Relaxed structures: Ni3Pd

One point defect at a time was put into Ni3Pd: Pd-on-Ni antisite; O interstitial. The perfect cell has 32 atoms. Its lattice was held, and the atoms relaxed.

A neutral Pd-on-Ni antisite in Ni3Pd (Pm-3m), 32-atom cell, spin-polarized, relaxed in PBE (VASP):
{"group": "P4/mmm", "cell": {"a": 7.29, "c": 7.29}, "sites": [["Ni", "1b", 0, 0, 0.5], ["Ni", "1c", 0.5, 0.5, 0], ["Ni", "1d", 0.5, 0.5, 0.5], ["Ni", "2e", 0, 0.5, 0.5], ["Ni", "2f", 0, 0.5, 0], ["Ni", "8s", 0, 0.2554, 0.2516], ["Ni", "8t", 0.2507, 0.5, 0.2522], ["Pd", "1a", 0, 0, 0], ["Pd", "4j", 0.2556, 0.2556, 0], ["Pd", "4k", 0.2496, 0.2496, 0.5]]}

A neutral O interstitial in Ni3Pd (Pm-3m), 32-atom cell, spin-polarized, relaxed in PBE (VASP):
{"group": "Pm-3m", "cell": {"a": 7.29}, "sites": [["Ni", "6e", 0, 0, 0.272], ["Ni", "6f", 0.2512, 0.5, 0.5], ["Ni", "12h", 0, 0.2551, 0.5], ["O", "1a", 0, 0, 0], ["Pd", "8g", 0.2518, 0.2518, 0.2518]]}
